Computed properties of GaAl5B2N8 (P3m1)

GaAl5B2N8 was derived from ScAl5B2N8 (P3m1; itself made from AlN by substitution) by replacing Sc by Ga.

How was it computed?
VASP relaxed the cell in HSE06, with PBE PAW potentials (B, N, Al, Ga_d), a 520 eV cutoff, Gaussian smearing of 0.02 eV, 25% exact exchange screened at 0.2 1/Å, and energies, forces and stresses corrected to twice the k-points along each axis by r2SCAN's change. A copy was also relaxed with r2SCAN (VASP) and the machine-learned potential PET-OMat-S.

Computing times, on virtual CPUs of a shared Intel Xeon server
Method | k-points | One run
HSE06 (VASP) | 5×5×1 | not given
r2SCAN (VASP) | 9×9×1 | not given
rSCAN (GPAW) | 9×9×1 | 4.7 min on 2 CPUs
r2SCANh (VASP) | 5×5×1 | not given
PET-OMat-S | n/a | under 1 s on 1 CPU
One run is the wall time to compute the 16-atom cell from scratch, at fixed geometry with those k-points, plus any analysis of its bands, orbitals and charges, which differs between methods. Semilocal runs correct the energies, forces and stresses of HSE06 (VASP) for a coarse k-mesh, and a single run's time leaves them out.

A machine-learned potential finds that this structure, once disturbed, distorts and gains at least 131 meV per atom. The HSE06 k-mesh is coarse, which can put its gap about 0.05 eV off.

Where are the atoms?
The crystal is trigonal (P3m1). Its primitive cell in extended XYZ format, in Å:
16
Lattice="2.9921 0 0 -1.4961 2.5913 0 0 0 19.4072" pbc="T T T"
B 1.496 0.864 2.471
B 1.496 0.864 17.177
N 1.496 0.864 3.983
N 0 1.728 1.959
N 1.496 0.864 9.027
N 0 1.728 6.489
N 1.496 0.864 14.102
N 0 1.728 11.564
N 1.496 0.864 18.693
N 0 1.728 16.659
Al 0 1.728 4.617
Al 1.496 0.864 7.157
Al 0 1.728 9.694
Al 1.496 0.864 12.231
Al 0 1.728 14.767
Ga 0 1.728 0.01

What is known of its stability?
At 0 K, PET-OMat-S finds it unstable, with imaginary vibration in a supercell of 64 atoms (down to 216i cm⁻¹).

What does the calculation predict?
Property | HSE06 | r2SCAN | PET-OMat-S
Band gap (eV) | 4.81 | 3.78 | n/a
Formation energy (eV/atom) | −1.119 | −1.228 | −1.047
Volume per atom (Å³) | 9.40 | 9.45 | 9.65
Bulk modulus (GPa) | n/a | n/a | 210

In HSE06 the gap is direct; the valence edge is mainly N p; the conduction edge is mainly N s and B s.